Relaxed structures: VCo2Ga3

One point defect at a time was put into VCo2Ga3: Co-on-V antisite; V-on-Co antisite. The perfect cell has 24 atoms. Its lattice was held, and the atoms relaxed.

VCo2Ga3 (P4/mmm), relaxed in r2SCAN+rVV10:
{"group": "P4/mmm", "cell": {"a": 2.78, "c": 9.448}, "sites": [["Co", "2g", 0, 0, 0.3463], ["Ga", "1d", 0.5, 0.5, 0.5], ["Ga", "2h", 0.5, 0.5, 0.1905], ["V", "1a", 0, 0, 0]]}

A neutral Co-on-V antisite in VCo2Ga3 (P4/mmm), 24-atom cell, spin-polarized, relaxed in r2SCAN (doubtful):
{"group": "I4/mmm", "cell": {"a": 5.578, "c": 18.941}, "sites": [["Co", "2a", 0, 0, 0], ["Co", "4e", 0, 0, 0.1739], ["Co", "4e", 0, 0, 0.3279], ["Co", "8g", 0, 0.5, 0.1704], ["Ga", "8f", 0.25, 0.25, 0.25], ["Ga", "16m", 0.2475, 0.2475, 0.0951], ["V", "2b", 0, 0, 0.5], ["V", "4c", 0, 0.5, 0]]}

A neutral Co-on-V antisite in VCo2Ga3 (P4/mmm), 24-atom cell, spin-polarized, relaxed in PBEsol (doubtful: the result may have an error that comes from the set-up or the analysis):
{"group": "I4/mmm", "cell": {"a": 5.569, "c": 18.838}, "sites": [["Co", "2a", 0, 0, 0], ["Co", "4e", 0, 0, 0.1757], ["Co", "4e", 0, 0, 0.3303], ["Co", "8g", 0, 0.5, 0.1708], ["Ga", "8f", 0.25, 0.25, 0.25], ["Ga", "16m", 0.2444, 0.2444, 0.0925], ["V", "2b", 0, 0, 0.5], ["V", "4c", 0, 0.5, 0]]}

A neutral Co-on-V antisite in VCo2Ga3 (P4/mmm), 24-atom cell, spin-polarized, relaxed in r2SCAN+rVV10 (doubtful):
{"group": "I4/mmm", "cell": {"a": 5.559, "c": 18.896}, "sites": [["Co", "2a", 0, 0, 0], ["Co", "4e", 0, 0, 0.1738], ["Co", "4e", 0, 0, 0.3279], ["Co", "8g", 0, 0.5, 0.1705], ["Ga", "8f", 0.25, 0.25, 0.25], ["Ga", "16m", 0.2476, 0.2476, 0.0949], ["V", "2b", 0, 0, 0.5], ["V", "4c", 0, 0.5, 0]]}

A neutral V-on-Co antisite in VCo2Ga3 (P4/mmm), 24-atom cell, spin-polarized, relaxed in r2SCAN (doubtful):
{"group": "I4mm", "cell": {"a": 5.578, "c": 18.941}, "sites": [["Co", "2a", 0, 0, 0.3266], ["Co", "2a", 0, 0, 0.6739], ["Co", "2a", 0, 0, 0.8301], ["Co", "4b", 0, 0.5, 0.1734], ["Co", "4b", 0, 0.5, 0.3283], ["Ga", "8c", 0.2441, 0.2441, 0.5938], ["Ga", "8c", 0.2445, 0.2445, 0.7529], ["Ga", "8c", 0.2479, 0.2479, 0.4033], ["V", "2a", 0, 0, 0.173], ["V", "2a", 0, 0, 0.498], ["V", "2a", 0, 0, 0.9986], ["V", "4b", 0, 0.5, 0.4982]]}

A neutral V-on-Co antisite in VCo2Ga3 (P4/mmm), 24-atom cell, spin-polarized, relaxed in PBEsol:
{"group": "I4mm", "cell": {"a": 5.569, "c": 18.838}, "sites": [["Co", "2a", 0, 0, 0.3275], ["Co", "2a", 0, 0, 0.6741], ["Co", "2a", 0, 0, 0.8292], ["Co", "4b", 0, 0.5, 0.1727], ["Co", "4b", 0, 0.5, 0.3293], ["Ga", "8c", 0.2428, 0.2428, 0.5923], ["Ga", "8c", 0.2457, 0.2457, 0.7524], ["Ga", "8c", 0.2497, 0.2497, 0.9054], ["V", "2a", 0, 0, 0.0004], ["V", "2a", 0, 0, 0.1714], ["V", "2a", 0, 0, 0.4967], ["V", "4b", 0, 0.5, 0.4981]]}

A neutral V-on-Co antisite in VCo2Ga3 (P4/mmm), 24-atom cell, spin-polarized, relaxed in r2SCAN+rVV10 (doubtful):
{"group": "I4mm", "cell": {"a": 5.559, "c": 18.896}, "sites": [["Co", "2a", 0, 0, 0.3267], ["Co", "2a", 0, 0, 0.6739], ["Co", "2a", 0, 0, 0.83], ["Co", "4b", 0, 0.5, 0.1734], ["Co", "4b", 0, 0.5, 0.3283], ["Ga", "8c", 0.2441, 0.2441, 0.5937], ["Ga", "8c", 0.2446, 0.2446, 0.7529], ["Ga", "8c", 0.248, 0.248, 0.4035], ["V", "2a", 0, 0, 0.1728], ["V", "2a", 0, 0, 0.498], ["V", "2a", 0, 0, 0.9987], ["V", "4b", 0, 0.5, 0.4982]]}
